Relaxed structures: Ga2TeSe

One point defect at a time was put into Ga2TeSe: Te vacancy; Se interstitial; Li interstitial. The perfect cell has 32 atoms. Its lattice was held, and the atoms relaxed.

A neutral Te vacancy in Ga2TeSe (P-6m2), 32-atom cell, relaxed in r2SCAN+D3(BJ) (VASP):
{"group": "P3m1", "cell": {"a": 7.843, "c": 16.539}, "sites": [["Ga", "1a", 0, 0, 0.4232], ["Ga", "1a", 0, 0, 0.5687], ["Ga", "1b", "1/3", "2/3", 0.0746], ["Ga", "1b", "1/3", "2/3", 0.9273], ["Ga", "3d", 0.0114, 0.5057, 0.5719], ["Ga", "3d", 0.0398, 0.5199, 0.4238], ["Ga", "3d", 0.3332, 0.1666, 0.0758], ["Ga", "3d", 0.3332, 0.1666, 0.9282], ["Se", "1a", 0, 0, 0.1408], ["Se", "1a", 0, 0, 0.8625], ["Se", "3d", 0.0015, 0.5007, 0.1408], ["Se", "3d", 0.5004, 0.0009, 0.8626], ["Te", "1b", "1/3", "2/3", 0.6606], ["Te", "3d", 0.3334, 0.1667, 0.6482], ["Te", "3d", 0.3372, 0.1686, 0.3481]]}

A neutral Se interstitial in Ga2TeSe (P-6m2), 32-atom cell, relaxed in r2SCAN+D3(BJ) (VASP):
{"group": "Amm2", "cell": {"a": 16.539, "b": 7.843, "c": 13.584}, "sites": [["Ga", "4c", 0.0722, 0, 0.6632], ["Ga", "4c", 0.0729, 0, 0.1667], ["Ga", "4c", 0.3733, 0, 0.9972], ["Ga", "4c", 0.4252, 0, 0.4952], ["Ga", "8f", 0.0728, 0.2472, 0.4149], ["Ga", "8f", 0.4243, 0.2357, 0.2459], ["Se", "2b", 0.5, 0, 0.0664], ["Se", "4c", 0.3334, 0, 0.1806], ["Se", "4c", 0.368, 0, 0.6647], ["Se", "8f", 0.347, 0.2346, 0.4091], ["Te", "4c", 0.1505, 0, 0.9983], ["Te", "4c", 0.1541, 0, 0.4985], ["Te", "8f", 0.1519, 0.2475, 0.748]]}

A neutral Se interstitial in Ga2TeSe (P-6m2), 32-atom cell, relaxed in PBE+D3(BJ) (GPAW):
{"group": "Amm2", "cell": {"a": 16.281, "b": 7.87, "c": 13.632}, "sites": [["Ga", "4c", 0.0738, 0, 0.6628], ["Ga", "4c", 0.0746, 0, 0.1668], ["Ga", "4c", 0.3694, 0, 0.9979], ["Ga", "4c", 0.4238, 0, 0.4957], ["Ga", "8f", 0.0746, 0.2458, 0.4139], ["Ga", "8f", 0.423, 0.2368, 0.246], ["Se", "2b", 0.5, 0, 0.0696], ["Se", "4c", 0.3296, 0, 0.1823], ["Se", "4c", 0.363, 0, 0.665], ["Se", "8f", 0.3428, 0.233, 0.4089], ["Te", "4c", 0.1538, 0, 0.9976], ["Te", "4c", 0.1587, 0, 0.4984], ["Te", "8f", 0.1565, 0.2471, 0.7473]]}

A neutral Li interstitial in Ga2TeSe (P-6m2), 32-atom cell, relaxed in r2SCAN+D3(BJ) (VASP):
{"group": "P3m1", "cell": {"a": 7.843, "c": 16.539}, "sites": [["Ga", "1b", "1/3", "2/3", 0.4298], ["Ga", "1b", "1/3", "2/3", 0.5771], ["Ga", "1c", "2/3", "1/3", 0.0734], ["Ga", "1c", "2/3", "1/3", 0.9245], ["Ga", "3d", 0.1681, 0.3363, 0.9225], ["Ga", "3d", 0.1701, 0.3402, 0.0699], ["Ga", "3d", 0.3363, 0.1682, 0.5768], ["Ga", "3d", 0.3393, 0.1697, 0.4303], ["Li", "1a", 0, 0, 0.2331], ["Se", "1b", "1/3", "2/3", 0.1402], ["Se", "1b", "1/3", "2/3", 0.8561], ["Se", "3d", 0.3282, 0.1641, 0.1367], ["Se", "3d", 0.3345, 0.1672, 0.8598], ["Te", "1c", "2/3", "1/3", 0.3452], ["Te", "1c", "2/3", "1/3", 0.6588], ["Te", "3d", 0.1658, 0.3317, 0.3496], ["Te", "3d", 0.1664, 0.3328, 0.6559]]}

A neutral Li interstitial in Ga2TeSe (P-6m2), 32-atom cell, relaxed in PBE+D3(BJ) (GPAW):
{"group": "P3m1", "cell": {"a": 7.87, "c": 16.281}, "sites": [["Ga", "1b", "1/3", "2/3", 0.4292], ["Ga", "1b", "1/3", "2/3", 0.5799], ["Ga", "1c", "2/3", "1/3", 0.0745], ["Ga", "1c", "2/3", "1/3", 0.9222], ["Ga", "3d", 0.1685, 0.3371, 0.9209], ["Ga", "3d", 0.1705, 0.3409, 0.0719], ["Ga", "3d", 0.3377, 0.1689, 0.5782], ["Ga", "3d", 0.3406, 0.1703, 0.4281], ["Li", "1a", 0, 0, 0.2344], ["Se", "1b", "1/3", "2/3", 0.1457], ["Se", "1b", "1/3", "2/3", 0.851], ["Se", "3d", 0.3289, 0.1644, 0.141], ["Se", "3d", 0.334, 0.167, 0.8553], ["Te", "1c", "2/3", "1/3", 0.3395], ["Te", "1c", "2/3", "1/3", 0.6636], ["Te", "3d", 0.1658, 0.3316, 0.66], ["Te", "3d", 0.1664, 0.3327, 0.3456]]}
